Relaxed structures: Ca2CuO2Br2

Sheets with different numbers of (001) layers were taken from layered Ca2CuO2Br2, stacked as in the bulk. Each sheet stands free in vacuum, and its atoms and in-plane lattice relaxed.

Ca2CuO2Br2 (I4/mmm), relaxed in PBE+D3(BJ) (Quantum ESPRESSO) (doubtful):
{"group": "I4/mmm", "cell": {"a": 3.861, "c": 16.82}, "sites": [["Br", "4e", 0, 0, 0.1752], ["Ca", "4e", 0, 0, 0.4075], ["Cu", "2a", 0, 0, 0], ["O", "4c", 0, 0.5, 0]]}

Ca2CuO2Br2 (I4/mmm), relaxed in r2SCAN+D3(BJ) (our DFT code):
{"group": "I4/mmm", "cell": {"a": 3.837, "c": 17.21}, "sites": [["Br", "4e", 0, 0, 0.1718], ["Ca", "4e", 0, 0, 0.41], ["Cu", "2a", 0, 0, 0], ["O", "4c", 0, 0.5, 0]]}

A sheet of Ca2CuO2Br2 (I4/mmm), 1 layer, relaxed in PBE+D3(BJ) (Quantum ESPRESSO):
7
Lattice="3.8462 0 0 0 3.8462 0 0 0 18.9214" pbc="T T F"
Br 0 0 6.451
Ca 1.923 1.923 7.903
Cu 0 0 9.461
O 1.923 0 9.461
O 0 1.923 9.461
Ca 1.923 1.923 11.018
Br 0 0 12.471

A sheet of Ca2CuO2Br2 (I4/mmm), 1 layer, relaxed in r2SCAN+D3(BJ) (our DFT code):
7
Lattice="3.8276 0 0 0 3.8276 0 0 0 18.9214" pbc="T T F"
Br 0 0 6.466
Ca 1.914 1.914 7.912
Cu 0 0 9.461
O 1.914 0 9.461
O 0 1.914 9.461
Ca 1.914 1.914 11.01
Br 0 0 12.455

A sheet of Ca2CuO2Br2 (I4/mmm), 2 layers, relaxed in PBE+D3(BJ) (Quantum ESPRESSO) (doubtful):
14
Lattice="3.8516 0 0 0 3.8516 0 0 0 27.4294" pbc="T T F"
Br 0 0 6.431
Ca 1.926 1.926 7.882
Cu 0 0 9.43
O 1.926 0 9.437
O 0 1.926 9.437
Ca 1.926 1.926 10.997
Br 0 0 12.404
Br 1.926 1.926 15.025
Ca 0 0 16.432
O 1.926 0 17.993
O 0 1.926 17.993
Cu 1.926 1.926 18
Ca 0 0 19.547
Br 1.926 1.926 20.999

A sheet of Ca2CuO2Br2 (I4/mmm), 2 layers, relaxed in r2SCAN+D3(BJ) (our DFT code):
14
Lattice="3.8332 0 0 0 3.8332 0 0 0 27.4294" pbc="T T F"
Br 0 0 6.419
Ca 1.917 1.917 7.863
Cu 0 0 9.406
O 1.917 0 9.409
O 0 1.917 9.409
Ca 1.917 1.917 10.959
Br 0 0 12.368
Br 1.917 1.917 15.061
Ca 0 0 16.471
O 1.917 0 18.021
O 0 1.917 18.021
Cu 1.917 1.917 18.024
Ca 0 0 19.567
Br 1.917 1.917 21.01

A sheet of Ca2CuO2Br2 (I4/mmm), 3 layers, relaxed in PBE+D3(BJ) (Quantum ESPRESSO) (doubtful):
21
Lattice="3.8543 0 0 0 3.8543 0 0 0 35.9375" pbc="T T F"
Br 0 0 6.439
Ca 1.927 1.927 7.89
Cu 0 0 9.436
O 1.927 0 9.444
O 0 1.927 9.444
Ca 1.927 1.927 11.003
Br 0 0 12.407
Br 1.927 1.927 15.007
Ca 0 0 16.412
O 1.927 0 17.969
O 0 1.927 17.969
Cu 1.927 1.927 17.969
Ca 0 0 19.526
Br 1.927 1.927 20.931
Br 0 0 23.53
Ca 1.927 1.927 24.934
Cu 0 0 26.501
O 1.927 0 26.494
O 0 1.927 26.494
Ca 1.927 1.927 28.047
Br 0 0 29.498

A sheet of Ca2CuO2Br2 (I4/mmm), 3 layers, relaxed in r2SCAN+D3(BJ) (our DFT code):
21
Lattice="3.836 0 0 0 3.836 0 0 0 35.9375" pbc="T T F"
Br 0 0 6.433
Ca 1.918 1.918 7.875
Cu 0 0 9.416
O 1.918 0 9.42
O 0 1.918 9.42
Ca 1.918 1.918 10.968
Br 0 0 12.371
Br 1.918 1.918 15.021
Ca 0 0 16.423
O 1.918 0 17.969
O 0 1.918 17.969
Cu 1.918 1.918 17.969
Ca 0 0 19.515
Br 1.918 1.918 20.917
Br 0 0 23.567
Ca 1.918 1.918 24.969
Cu 0 0 26.522
O 1.918 0 26.518
O 0 1.918 26.518
Ca 1.918 1.918 28.063
Br 0 0 29.504
